Relaxed structures: TiPd3

In TiPd3, every Ti atom was replaced by Zr or Hf. Each began in the structure of TiPd3, and the atoms and the lattice relaxed within its symmetry.

TiPd3 (Pm-3m), relaxed in optB86b-vdW (VASP):
{"group": "Pm-3m", "cell": {"a": 3.892}, "sites": [["Pd", "3c", 0, 0.5, 0.5], ["Ti", "1a", 0, 0, 0]]}

ZrPd3 (Pm-3m), relaxed in optB86b-vdW (VASP):
{"group": "Pm-3m", "cell": {"a": 3.995}, "sites": [["Pd", "3c", 0, 0.5, 0.5], ["Zr", "1a", 0, 0, 0]]}

ZrPd3 (Pm-3m), relaxed in optPBE-vdW (VASP):
{"group": "Pm-3m", "cell": {"a": 4.039}, "sites": [["Pd", "3c", 0, 0.5, 0.5], ["Zr", "1a", 0, 0, 0]]}

ZrPd3 (Pm-3m), relaxed in HSE06 (our DFT code):
{"group": "Pm-3m", "cell": {"a": 3.991}, "sites": [["Pd", "3c", 0, 0.5, 0.5], ["Zr", "1a", 0, 0, 0]]}

HfPd3 (Pm-3m), relaxed in optB86b-vdW (VASP):
{"group": "Pm-3m", "cell": {"a": 3.977}, "sites": [["Hf", "1a", 0, 0, 0], ["Pd", "3c", 0, 0.5, 0.5]]}

HfPd3 (Pm-3m), relaxed in optPBE-vdW (VASP):
{"group": "Pm-3m", "cell": {"a": 4.019}, "sites": [["Hf", "1a", 0, 0, 0], ["Pd", "3c", 0, 0.5, 0.5]]}

HfPd3 (Pm-3m), relaxed in SCAN (VASP):
{"group": "Pm-3m", "cell": {"a": 3.954}, "sites": [["Hf", "1a", 0, 0, 0], ["Pd", "3c", 0, 0.5, 0.5]]}

ZrPd3 (Pm-3m), held on the lattice of TiPd3, relaxed in r2SCAN (our DFT code):
{"group": "Pm-3m", "cell": {"a": 3.893}, "sites": [["Pd", "3c", 0, 0.5, 0.5], ["Zr", "1a", 0, 0, 0]]}

ZrPd3 (Pm-3m), held on the lattice of TiPd3, relaxed in PBEsol (our DFT code):
{"group": "Pm-3m", "cell": {"a": 3.867}, "sites": [["Pd", "3c", 0, 0.5, 0.5], ["Zr", "1a", 0, 0, 0]]}

ZrPd3 (Pm-3m), held on the lattice of TiPd3, relaxed in optB86b-vdW (VASP):
{"group": "Pm-3m", "cell": {"a": 3.892}, "sites": [["Pd", "3c", 0, 0.5, 0.5], ["Zr", "1a", 0, 0, 0]]}

ZrPd3 (Pm-3m), held on the lattice of TiPd3, relaxed in optPBE-vdW (VASP):
{"group": "Pm-3m", "cell": {"a": 3.935}, "sites": [["Pd", "3c", 0, 0.5, 0.5], ["Zr", "1a", 0, 0, 0]]}

ZrPd3 (Pm-3m), held on the lattice of TiPd3, relaxed in SCAN (VASP):
{"group": "Pm-3m", "cell": {"a": 3.879}, "sites": [["Pd", "3c", 0, 0.5, 0.5], ["Zr", "1a", 0, 0, 0]]}

ZrPd3 (Pm-3m), held on the lattice of TiPd3, relaxed in HSE06 (our DFT code):
{"group": "Pm-3m", "cell": {"a": 3.886}, "sites": [["Pd", "3c", 0, 0.5, 0.5], ["Zr", "1a", 0, 0, 0]]}
